Relaxed structures: C10H2Cl2O2S2

Hydrostatic pressure was applied to C10H2Cl2O2S2. The atoms and the lattice relaxed at each pressure.

C10H2Cl2O2S2 (P21/c), relaxed in r2SCAN+D3(BJ):
{"group": "P2_1/c", "cell": {"a": 3.781, "b": 19.774, "c": 13.43, "beta": 93.64}, "sites": [["C", "4e", 0.003, 0.7453, 0.6651], ["C", "4e", 0.0429, 0.6759, 0.1643], ["C", "4e", 0.0849, 0.0676, 0.2402], ["C", "4e", 0.0849, 0.1389, 0.2515], ["C", "4e", 0.1482, 0.2154, 0.7482], ["C", "4e", 0.2021, 0.1456, 0.7318], ["C", "4e", 0.2128, 0.0493, 0.1514], ["C", "4e", 0.2155, 0.1728, 0.1707], ["C", "4e", 0.2473, 0.2447, 0.169], ["C", "4e", 0.3378, 0.1342, 0.6414], ["Cl", "4e", 0.2693, 0.5308, 0.6084], ["Cl", "4e", 0.4396, 0.0577, 0.5925], ["H", "4e", 0.0031, 0.5326, 0.2049], ["H", "4e", 0.1425, 0.1063, 0.7838], ["O", "4e", 0.1022, 0.7127, 0.5952], ["O", "4e", 0.1833, 0.6489, 0.0956], ["S", "4e", 0.3286, 0.1177, 0.0796], ["S", "4e", 0.4029, 0.2077, 0.5749]]}

C10H2Cl2O2S2 (P21/c), relaxed in rVV10:
{"group": "P2_1/c", "cell": {"a": 3.764, "b": 19.699, "c": 13.38, "beta": 93.32}, "sites": [["C", "4e", 0.0043, 0.7448, 0.663], ["C", "4e", 0.0451, 0.6755, 0.1626], ["C", "4e", 0.0841, 0.1384, 0.2522], ["C", "4e", 0.0845, 0.0664, 0.2405], ["C", "4e", 0.1477, 0.2145, 0.7494], ["C", "4e", 0.2031, 0.144, 0.733], ["C", "4e", 0.2122, 0.048, 0.1506], ["C", "4e", 0.2147, 0.1729, 0.1704], ["C", "4e", 0.2464, 0.2453, 0.1689], ["C", "4e", 0.3392, 0.1322, 0.6416], ["Cl", "4e", 0.2679, 0.5332, 0.6067], ["Cl", "4e", 0.4394, 0.0543, 0.5924], ["H", "4e", 0.0034, 0.531, 0.2037], ["H", "4e", 0.1439, 0.1046, 0.7861], ["O", "4e", 0.1035, 0.7118, 0.5915], ["O", "4e", 0.1883, 0.6477, 0.093], ["S", "4e", 0.3275, 0.1174, 0.0774], ["S", "4e", 0.4044, 0.2064, 0.5734]]}

C10H2Cl2O2S2 (P21/c), at 2 GPa, relaxed in r2SCAN+D3(BJ):
{"group": "P2_1/c", "cell": {"a": 3.592, "b": 19.243, "c": 13.057, "beta": 95.07}, "sites": [["C", "4e", 0.0281, 0.745, 0.6622], ["C", "4e", 0.0562, 0.6738, 0.1618], ["C", "4e", 0.0823, 0.1369, 0.2526], ["C", "4e", 0.0955, 0.064, 0.2406], ["C", "4e", 0.1226, 0.2132, 0.7497], ["C", "4e", 0.1666, 0.1414, 0.7322], ["C", "4e", 0.2071, 0.1728, 0.1697], ["C", "4e", 0.2251, 0.0467, 0.1491], ["C", "4e", 0.2287, 0.2465, 0.1684], ["C", "4e", 0.301, 0.1292, 0.6392], ["Cl", "4e", 0.2973, 0.5347, 0.6045], ["Cl", "4e", 0.3891, 0.0505, 0.5876], ["H", "4e", 0.0156, 0.0272, 0.297], ["H", "4e", 0.1003, 0.1013, 0.785], ["O", "4e", 0.1368, 0.7124, 0.5905], ["O", "4e", 0.1998, 0.6447, 0.0924], ["S", "4e", 0.325, 0.1179, 0.0753], ["S", "4e", 0.3775, 0.2043, 0.5718]]}

C10H2Cl2O2S2 (P21/c), at 2 GPa, relaxed in rVV10:
{"group": "P2_1/c", "cell": {"a": 3.594, "b": 19.267, "c": 13.053, "beta": 94.84}, "sites": [["C", "4e", 0.0314, 0.7448, 0.6611], ["C", "4e", 0.0601, 0.6737, 0.1611], ["C", "4e", 0.0806, 0.1368, 0.253], ["C", "4e", 0.0962, 0.0636, 0.2409], ["C", "4e", 0.1199, 0.2127, 0.7503], ["C", "4e", 0.1657, 0.1406, 0.7329], ["C", "4e", 0.2045, 0.173, 0.1693], ["C", "4e", 0.2253, 0.247, 0.1681], ["C", "4e", 0.2259, 0.0462, 0.1488], ["C", "4e", 0.3004, 0.128, 0.6394], ["Cl", "4e", 0.299, 0.536, 0.6039], ["Cl", "4e", 0.386, 0.0484, 0.5876], ["H", "4e", 0.018, 0.0267, 0.2982], ["H", "4e", 0.0998, 0.1005, 0.7866], ["O", "4e", 0.1402, 0.7118, 0.5882], ["O", "4e", 0.2071, 0.6439, 0.0912], ["S", "4e", 0.3226, 0.1179, 0.0735], ["S", "4e", 0.3765, 0.2034, 0.5705]]}

C10H2Cl2O2S2 (P21/c), at 4 GPa, relaxed in r2SCAN+D3(BJ):
{"group": "P2_1/c", "cell": {"a": 3.486, "b": 18.95, "c": 12.861, "beta": 95.76}, "sites": [["C", "4e", 0.0398, 0.745, 0.6599], ["C", "4e", 0.0638, 0.6726, 0.16], ["C", "4e", 0.0798, 0.1358, 0.2537], ["C", "4e", 0.0988, 0.0619, 0.241], ["C", "4e", 0.112, 0.2122, 0.7513], ["C", "4e", 0.1525, 0.1393, 0.7331], ["C", "4e", 0.203, 0.1727, 0.1698], ["C", "4e", 0.2212, 0.2473, 0.1688], ["C", "4e", 0.2296, 0.0453, 0.1478], ["C", "4e", 0.2875, 0.1269, 0.6387], ["Cl", "4e", 0.3097, 0.5367, 0.6021], ["Cl", "4e", 0.3704, 0.0473, 0.5854], ["H", "4e", 0.0224, 0.0242, 0.298], ["H", "4e", 0.0825, 0.0987, 0.7863], ["O", "4e", 0.1534, 0.7122, 0.5872], ["O", "4e", 0.2111, 0.6424, 0.0903], ["S", "4e", 0.3222, 0.1181, 0.0733], ["S", "4e", 0.3682, 0.2028, 0.5708]]}

C10H2Cl2O2S2 (P21/c), at 4 GPa, relaxed in rVV10:
{"group": "P2_1/c", "cell": {"a": 3.496, "b": 18.995, "c": 12.871, "beta": 95.56}, "sites": [["C", "4e", 0.0416, 0.7447, 0.6589], ["C", "4e", 0.0667, 0.6726, 0.1593], ["C", "4e", 0.0787, 0.1358, 0.2542], ["C", "4e", 0.0993, 0.0617, 0.2415], ["C", "4e", 0.1114, 0.2118, 0.752], ["C", "4e", 0.1541, 0.1387, 0.7338], ["C", "4e", 0.2015, 0.1729, 0.1697], ["C", "4e", 0.2197, 0.2476, 0.1688], ["C", "4e", 0.23, 0.0449, 0.1479], ["C", "4e", 0.2896, 0.1261, 0.639], ["Cl", "4e", 0.3098, 0.5378, 0.6019], ["Cl", "4e", 0.369, 0.0457, 0.5853], ["H", "4e", 0.0242, 0.0239, 0.2994], ["H", "4e", 0.0848, 0.0981, 0.7876], ["O", "4e", 0.1555, 0.7115, 0.5853], ["O", "4e", 0.2177, 0.6419, 0.0892], ["S", "4e", 0.32, 0.1181, 0.072], ["S", "4e", 0.3693, 0.2024, 0.5699]]}

C10H2Cl2O2S2 (P21/c), at 6 GPa, relaxed in r2SCAN+D3(BJ):
{"group": "P2_1/c", "cell": {"a": 3.41, "b": 18.734, "c": 12.723, "beta": 96.22}, "sites": [["C", "4e", 0.0456, 0.745, 0.6576], ["C", "4e", 0.0679, 0.6718, 0.1582], ["C", "4e", 0.0784, 0.1349, 0.2549], ["C", "4e", 0.0997, 0.0604, 0.2414], ["C", "4e", 0.1077, 0.2115, 0.7531], ["C", "4e", 0.1464, 0.1379, 0.7343], ["C", "4e", 0.2019, 0.1726, 0.1705], ["C", "4e", 0.2192, 0.2478, 0.1699], ["C", "4e", 0.2316, 0.0443, 0.1472], ["C", "4e", 0.2826, 0.1255, 0.6389], ["Cl", "4e", 0.3156, 0.5381, 0.6003], ["Cl", "4e", 0.3623, 0.0454, 0.5841], ["H", "4e", 0.0243, 0.0219, 0.2987], ["H", "4e", 0.0736, 0.0968, 0.7874], ["O", "4e", 0.1626, 0.712, 0.5843], ["O", "4e", 0.2186, 0.6408, 0.0883], ["S", "4e", 0.321, 0.1182, 0.0724], ["S", "4e", 0.3654, 0.2021, 0.5707]]}

C10H2Cl2O2S2 (P21/c), at 6 GPa, relaxed in rVV10:
{"group": "P2_1/c", "cell": {"a": 3.423, "b": 18.797, "c": 12.734, "beta": 96.06}, "sites": [["C", "4e", 0.0473, 0.7447, 0.6567], ["C", "4e", 0.0708, 0.6719, 0.1575], ["C", "4e", 0.0773, 0.135, 0.2555], ["C", "4e", 0.1002, 0.0603, 0.2421], ["C", "4e", 0.1076, 0.2112, 0.7538], ["C", "4e", 0.1484, 0.1375, 0.7349], ["C", "4e", 0.2006, 0.1727, 0.1705], ["C", "4e", 0.2181, 0.2479, 0.1699], ["C", "4e", 0.2319, 0.044, 0.1475], ["C", "4e", 0.2855, 0.125, 0.6391], ["Cl", "4e", 0.3159, 0.539, 0.6004], ["Cl", "4e", 0.3606, 0.0441, 0.5839], ["H", "4e", 0.0264, 0.0219, 0.3002], ["H", "4e", 0.0759, 0.0963, 0.7885], ["O", "4e", 0.1645, 0.7113, 0.5825], ["O", "4e", 0.2256, 0.6404, 0.0874], ["S", "4e", 0.3188, 0.1182, 0.0712], ["S", "4e", 0.3673, 0.2019, 0.5699]]}

C10H2Cl2O2S2 (P21/c), at 8 GPa, relaxed in r2SCAN+D3(BJ):
{"group": "P2_1/c", "cell": {"a": 3.349, "b": 18.556, "c": 12.618, "beta": 96.56}, "sites": [["C", "4e", 0.0425, 0.7449, 0.6548], ["C", "4e", 0.0653, 0.6712, 0.1557], ["C", "4e", 0.0817, 0.1341, 0.2569], ["C", "4e", 0.1002, 0.059, 0.2423], ["C", "4e", 0.1128, 0.211, 0.7555], ["C", "4e", 0.149, 0.1369, 0.7358], ["C", "4e", 0.2081, 0.1723, 0.1723], ["C", "4e", 0.2266, 0.2479, 0.1719], ["C", "4e", 0.2322, 0.0433, 0.1471], ["C", "4e", 0.2868, 0.1247, 0.6396], ["Cl", "4e", 0.3149, 0.5394, 0.5985], ["Cl", "4e", 0.36, 0.0441, 0.5831], ["H", "4e", 0.0227, 0.02, 0.2994], ["H", "4e", 0.0726, 0.0952, 0.7886], ["O", "4e", 0.1621, 0.7116, 0.5811], ["O", "4e", 0.2208, 0.6397, 0.0858], ["S", "4e", 0.3241, 0.1181, 0.0726], ["S", "4e", 0.3719, 0.202, 0.5716]]}

C10H2Cl2O2S2 (P21/c), at 8 GPa, relaxed in rVV10:
{"group": "P2_1/c", "cell": {"a": 3.363, "b": 18.61, "c": 12.643, "beta": 96.44}, "sites": [["C", "4e", 0.0441, 0.7447, 0.6543], ["C", "4e", 0.0676, 0.6713, 0.1552], ["C", "4e", 0.081, 0.1342, 0.2574], ["C", "4e", 0.1014, 0.0589, 0.2428], ["C", "4e", 0.1123, 0.2107, 0.7559], ["C", "4e", 0.1501, 0.1365, 0.736], ["C", "4e", 0.2073, 0.1724, 0.1723], ["C", "4e", 0.2256, 0.2481, 0.1719], ["C", "4e", 0.2336, 0.043, 0.1474], ["C", "4e", 0.2887, 0.1242, 0.6395], ["Cl", "4e", 0.3149, 0.5403, 0.5986], ["Cl", "4e", 0.3563, 0.0429, 0.5827], ["H", "4e", 0.0255, 0.0199, 0.3006], ["H", "4e", 0.0742, 0.0947, 0.7891], ["O", "4e", 0.1644, 0.7108, 0.5799], ["O", "4e", 0.2274, 0.6393, 0.0852], ["S", "4e", 0.3234, 0.1181, 0.0717], ["S", "4e", 0.3734, 0.2018, 0.5707]]}
